Relaxed structures: Ba2CuO3

In Ba2CuO3, every O atom was replaced by S or Se. Each began in the structure of Ba2CuO3, and the atoms and the lattice relaxed within its symmetry.

Ba2CuO3 (Immm), relaxed in mBEEF (VASP):
{"group": "Immm", "cell": {"a": 3.83, "b": 4.131, "c": 13.104}, "sites": [["Ba", "4i", 0, 0, 0.355], ["Cu", "2a", 0, 0, 0], ["O", "2d", 0, 0.5, 0], ["O", "4i", 0, 0, 0.1476]]}

Ba2CuO3 (Immm), relaxed in optB88-vdW (SIESTA):
{"group": "Immm", "cell": {"a": 3.79, "b": 4.144, "c": 13.207}, "sites": [["Ba", "4i", 0, 0, 0.3543], ["Cu", "2a", 0, 0, 0], ["O", "2d", 0, 0.5, 0], ["O", "4i", 0, 0, 0.1489]]}

Ba2CuS3 (Immm), relaxed in PBEsol (our DFT code):
{"group": "Immm", "cell": {"a": 4.299, "b": 4.753, "c": 15.119}, "sites": [["Ba", "4i", 0, 0, 0.3547], ["Cu", "2a", 0, 0, 0], ["S", "2d", 0, 0.5, 0], ["S", "4i", 0, 0, 0.1496]]}

Ba2CuS3 (Immm), relaxed in HSE06 (our DFT code):
{"group": "Immm", "cell": {"a": 4.343, "b": 4.822, "c": 15.391}, "sites": [["Ba", "4i", 0, 0, 0.3549], ["Cu", "2a", 0, 0, 0], ["S", "2d", 0, 0.5, 0], ["S", "4i", 0, 0, 0.1493]]}

Ba2CuS3 (Immm), relaxed in optB88-vdW (SIESTA):
{"group": "Immm", "cell": {"a": 4.325, "b": 4.845, "c": 15.485}, "sites": [["Ba", "4i", 0, 0, 0.3545], ["Cu", "2a", 0, 0, 0], ["S", "2d", 0, 0.5, 0], ["S", "4i", 0, 0, 0.151]]}

Ba2CuSe3 (Immm), relaxed in PBEsol (our DFT code):
{"group": "Immm", "cell": {"a": 4.432, "b": 4.971, "c": 15.777}, "sites": [["Ba", "4i", 0, 0, 0.3543], ["Cu", "2a", 0, 0, 0], ["Se", "2d", 0, 0.5, 0], ["Se", "4i", 0, 0, 0.1511]]}

Ba2CuSe3 (Immm), relaxed in mBEEF (VASP):
{"group": "Immm", "cell": {"a": 4.531, "b": 5.067, "c": 16.113}, "sites": [["Ba", "4i", 0, 0, 0.3553], ["Cu", "2a", 0, 0, 0], ["Se", "2d", 0, 0.5, 0], ["Se", "4i", 0, 0, 0.15]]}

Ba2CuSe3 (Immm), relaxed in HSE06 (our DFT code):
{"group": "Immm", "cell": {"a": 4.485, "b": 5.042, "c": 16.068}, "sites": [["Ba", "4i", 0, 0, 0.3546], ["Cu", "2a", 0, 0, 0], ["Se", "2d", 0, 0.5, 0], ["Se", "4i", 0, 0, 0.1506]]}

Ba2CuSe3 (Immm), relaxed in HISS (our DFT code):
{"group": "Immm", "cell": {"a": 4.473, "b": 5.034, "c": 16.041}, "sites": [["Ba", "4i", 0, 0, 0.3543], ["Cu", "2a", 0, 0, 0], ["Se", "2d", 0, 0.5, 0], ["Se", "4i", 0, 0, 0.1504]]}

Ba2CuSe3 (Immm), relaxed in optB88-vdW (SIESTA):
{"group": "Immm", "cell": {"a": 4.448, "b": 5.061, "c": 16.174}, "sites": [["Ba", "4i", 0, 0, 0.3544], ["Cu", "2a", 0, 0, 0], ["Se", "2d", 0, 0.5, 0], ["Se", "4i", 0, 0, 0.1531]]}
